Computed properties of Ru2BiSb (Pmc21)

Ru2BiSb was derived from RuSb (Pnma) by making a 1 + 1 superlattice of Sb and Bi (010) planes.

Method
We optimised the atoms and lattice with plane-wave r2SCAN in VASP, keeping the symmetry. For comparison we relaxed it with PBEsol (Quantum ESPRESSO) and the machine-learned potential SevenNet-0.

Computing times, on virtual CPUs of a shared Intel Xeon server
Method | k-points | One run
r2SCAN (VASP) | 10×7×6 | not given
r2SCAN (GPAW) | 10×7×6 | 5.6 min on 8 CPUs
PBEsol (Quantum ESPRESSO) | 10×7×6 | not given
TM (VASP) | 10×7×6 | not given
SevenNet-0 | n/a | under 1 s on 1 CPU
One run is the wall time to compute the 8-atom cell from scratch, at fixed geometry with those k-points, plus any analysis of its bands, orbitals and charges, which differs between methods.

The density of states is a broadened average over interpolated bands, and can be 20% or more from the value at the Fermi level itself.

Structure
The crystal is orthorhombic (Pmc21). Its primitive cell in POSCAR format:
Ru2BiSb
1.0
0 0 -3.9478
0 -5.9007 0
-6.7111 0 0
Ru Bi Sb
4 2 2
Direct
0.75 0.4955 0.2855
0.25 0.5012 0.7077
0.25 0.0012 0.7923
0.75 0.9955 0.2145
0.75 0.295 0.9135
0.75 0.795 0.5865
0.25 0.7084 0.0874
0.25 0.2084 0.4126

Stability
At 0 K, SevenNet-0 finds no imaginary vibration in a supercell of 64 atoms. In r2SCAN it is unstable against its elements.

Properties
Property | Method and value
Formation energy (eV/atom) | r2SCAN gives 0.103, PBEsol gives 0.141, SevenNet-0 gives 0.048
Volume per atom (Å³) | r2SCAN gives 19.54, PBEsol gives 19.14, SevenNet-0 gives 19.81
Bulk modulus (GPa) | SevenNet-0 gives 120
Density of states within 0.4 eV of E_F (states/eV per atom) | r2SCAN gives 0.84, PBEsol gives 0.93

It has no band gap in r2SCAN, and the states at the Fermi level are mainly Ru d.